Computed properties of Al6As5Sb (Pm)

This crystal was built from B6As5Sb (Pm; itself made from BAs by substitution) by replacing B by Al.

We optimised the atoms and lattice with plane-wave r2SCAN in VASP, keeping the symmetry. We then ran the hybrid HSE06 (VASP) on the result. For comparison we relaxed it with PBEsol (GPAW).

Computing times, on virtual CPUs of a shared AMD EPYC server
Method | k-points | One run
r2SCAN (VASP) | 4×7×3 | not given
PBEsol (GPAW) | 4×7×3 | 4.1 min on 2 CPUs
v2-sregTM (VASP) | 4×7×3 | not given
mBJ (VASP) | 4×7×3 | not given
CAM-B3LYP (VASP) | 2×4×2 | not given
HSE06 (VASP) | 2×4×2 | not given
One run is the wall time to compute the 12-atom cell from scratch, at fixed geometry with those k-points, plus any analysis of its bands, orbitals and charges, which differs between methods. Semilocal runs correct the energies, forces and stresses of HSE06 (VASP) for a coarse k-mesh, and a single run's time leaves them out.

Spin-orbit coupling is left out of the properties listed below, though the crystal holds Sb. Optical values are for the mean permittivity over polarisations, from direct transitions, broadened by 0.1 eV or more, and lack excitons, local fields and phonons. They have a k-mesh of their own (6×10×4), which can leave them a few per cent off. For HSE06 they come from the transitions of r2SCAN, all moved by the difference between the direct gaps, which can jump by a few tenths of an eV where that gap changes its k-point or its bands. The onset of absorption is not the band gap. In tests on known crystals, it was typically 23% too low in PBEsol and 8% too low in r2SCAN, but 9% too high with the hybrid HSE06. In tests on transparent crystals, the index at 589 nm was typically 11% too high in PBEsol and 6% too high in r2SCAN, and 3 or 4% off with the hybrid HSE06. The HSE06 k-mesh is coarse, which can put its gap about 0.05 eV off.

The crystal is monoclinic (Pm). Its primitive cell in POSCAR format:
Al6As5Sb
1.0
0 -0.0004 7.0565
4.0737 0 0
0 9.9796 0.0045
Al As Sb
6 5 1
Direct
0.0158 0 0.2391
0.3331 0 0.5829
0.6641 0 0.9209
0.4853 0.5 0.2458
0.8333 0.5 0.5984
0.1689 0.5 0.9125
0.0027 0 0.9923
0.3343 0 0.3336
0.6628 0 0.6738
0.4967 0.5 0.9998
0.1702 0.5 0.6662
0.8328 0.5 0.3347

Property | r2SCAN | HSE06 | PBEsol
Band gap (eV) | 1.25 | 1.56 | 0.87
Formation energy (eV/atom) | −0.548 | n/a | −0.363
Volume per atom (Å³) | 23.91 | n/a | 23.92
Onset of strong absorption (10 per μm), in eV | 3.04 | 3.32 | 2.50
Reflectance at 589 nm (%) | 29.1 | 27.2 | 35.1

In r2SCAN the gap is direct; the valence edge is mainly Sb p and As p; the conduction edge is mainly As s and Al p. CAM-B3LYP typically makes a semiconductor's gap 2.5 eV too wide. The hybrid CAM-B3LYP in the program VASP disagrees on the band gap, giving 4.35 eV.

At 0 K, the machine-learned potential MACE-MPA-0+D3(BJ) finds no imaginary vibration in a supercell of 24 atoms.